Computed properties of Ti5Cr2N7 (C2/m)

The starting structure is that of TiN (Fm-3m), with 2/7 of the Ti replaced by Cr in one ordered arrangement.

Method
The geometry is from PBEsol (VASP, 520 eV cutoff) under symmetry constraints. Single-point runs followed with r2SCAN (VASP). Values from the machine-learned potential SevenNet-0 follow a separate relaxation.

Computing times, on virtual CPUs of a shared server
Method | k-points | Work | Runs | Total CPU time
PBEsol (VASP) | 10×10×3 | 3 cells of 14 atoms, relaxed | 21 | 10 h
r2SCAN (VASP) | 10×10×3 | 3 cells of 14 atoms, fixed geometry | 7 | 4.3 h
SevenNet-0 | n/a | 3 cells of 14 atoms, relaxed, some with phonons and elastic constants | 120 | 1.7 min
This crystal was computed as one of a series. A total includes any relaxation, mostly from another method's geometry, and further runs for band edges, spin states, other properties or references, whose cells and meshes can differ.

The density of states is a broadened average over interpolated bands, and can be 20% or more from the value at the Fermi level itself. The spins were started parallel, and another order may lie lower.

Structure
The crystal is monoclinic (C2/m). Its primitive cell in extended XYZ format, in Å:
14
Lattice="4.8322 -1.4814 0.0059 4.8322 1.4814 0.0059 -0.8679 0 8.8079" pbc="T T T"
N 7.483 0 1.264
N 0.446 0 2.539
N 3.009 0 3.81
N 5.787 0 5.01
N 8.35 0 6.28
N 1.314 0 7.556
N 4.832 0 0.006
Ti 7.475 0 8.126
Ti 1.321 0 0.693
Ti 3.905 0 1.927
Ti -0.434 0 4.404
Ti 4.892 0 6.893
Cr 6.603 0 3.107
Cr 2.193 0 5.713

Properties
Property | Method and value
Formation energy (eV/atom) | PBEsol gives −1.554, SevenNet-0 gives −1.384
Spin moment per atom (μB) | PBEsol gives 0.20, r2SCAN gives 0.26
Volume per atom (Å³) | PBEsol gives 9.01, SevenNet-0 gives 9.41
Bulk modulus (GPa) | SevenNet-0 gives 236
Density of states within 0.4 eV of E_F (states/eV per atom) | PBEsol gives 0.44, r2SCAN gives 0.40

It has no band gap in PBEsol, and the states at the Fermi level are mainly Ti d and Cr d.

Stability
At 0 K, SevenNet-0 finds no imaginary vibration in a supercell of 56 atoms. In PBEsol another ordering, of space group C2/m, lies 6 meV/atom lower.